Relaxed structures: Ca2SnO4

In Ca2SnO4, one Sn atom in 4 was replaced by Nb or Ta. All runs used one cell of 28 atoms, in which the atoms and the lattice relaxed.

Nb substituting for Sn in Ca2SnO4 (Pbam), 1 in 4, spin-polarized, relaxed in r2SCAN:
{"group": "C2/m", "cell": {"a": 11.445, "b": 6.575, "c": 9.672, "beta": 90.07}, "sites": [["Ca", "8j", 0.0354, 0.2491, 0.682], ["Ca", "8j", 0.2151, 0.2493, 0.1798], ["Nb", "2b", 0, 0.5, 0], ["O", "4i", 0.0663, 0.5, 0.1888], ["O", "4i", 0.069, 0, 0.1952], ["O", "4i", 0.1816, 0.5, 0.6934], ["O", "4i", 0.1826, 0, 0.6934], ["O", "8j", 0.1121, 0.2491, 0.9523], ["O", "8j", 0.1362, 0.2503, 0.4518], ["Sn", "2a", 0, 0, 0], ["Sn", "4i", 0.2499, 0, 0.4996]]}

Nb substituting for Sn in Ca2SnO4 (Pbam), 1 in 4, spin-polarized, relaxed in PBEsol:
{"group": "C2/m", "cell": {"a": 11.408, "b": 6.57, "c": 9.638, "beta": 90.07}, "sites": [["Ca", "8j", 0.0355, 0.2502, 0.3187], ["Ca", "8j", 0.2144, 0.2507, 0.8193], ["Nb", "2a", 0, 0, 0], ["O", "4i", 0.0657, 0, 0.8099], ["O", "4i", 0.0706, 0.5, 0.8007], ["O", "4i", 0.1812, 0, 0.3053], ["O", "4i", 0.182, 0.5, 0.3039], ["O", "8j", 0.1124, 0.2382, 0.047], ["O", "8j", 0.1353, 0.249, 0.548], ["Sn", "2b", 0, 0.5, 0], ["Sn", "4i", 0.2494, 0.5, 0.5004]]}

Ta substituting for Sn in Ca2SnO4 (Pbam), 1 in 4, relaxed in r2SCAN:
{"group": "C2/m", "cell": {"a": 11.452, "b": 6.596, "c": 9.7, "beta": 90.19}, "sites": [["Ca", "8j", 0.035, 0.2501, 0.3198], ["Ca", "8j", 0.2149, 0.2509, 0.8181], ["O", "4i", 0.0654, 0, 0.8107], ["O", "4i", 0.0708, 0.5, 0.8014], ["O", "4i", 0.1812, 0, 0.3076], ["O", "4i", 0.1819, 0.5, 0.3055], ["O", "8j", 0.112, 0.2317, 0.047], ["O", "8j", 0.1365, 0.2488, 0.548], ["Sn", "2b", 0, 0.5, 0], ["Sn", "4i", 0.2493, 0.5, 0.5003], ["Ta", "2a", 0, 0, 0]]}

Ta substituting for Sn in Ca2SnO4 (Pbam), 1 in 4, relaxed in PBEsol:
{"group": "C2/m", "cell": {"a": 11.415, "b": 6.588, "c": 9.65, "beta": 90.18}, "sites": [["Ca", "8j", 0.0354, 0.2499, 0.3197], ["Ca", "8j", 0.2143, 0.2507, 0.8181], ["O", "4i", 0.0653, 0, 0.8094], ["O", "4i", 0.0713, 0.5, 0.7992], ["O", "4i", 0.181, 0, 0.3058], ["O", "4i", 0.1816, 0.5, 0.3035], ["O", "8j", 0.113, 0.2292, 0.0468], ["O", "8j", 0.1355, 0.2487, 0.548], ["Sn", "2b", 0, 0.5, 0], ["Sn", "4i", 0.2492, 0.5, 0.5004], ["Ta", "2a", 0, 0, 0]]}
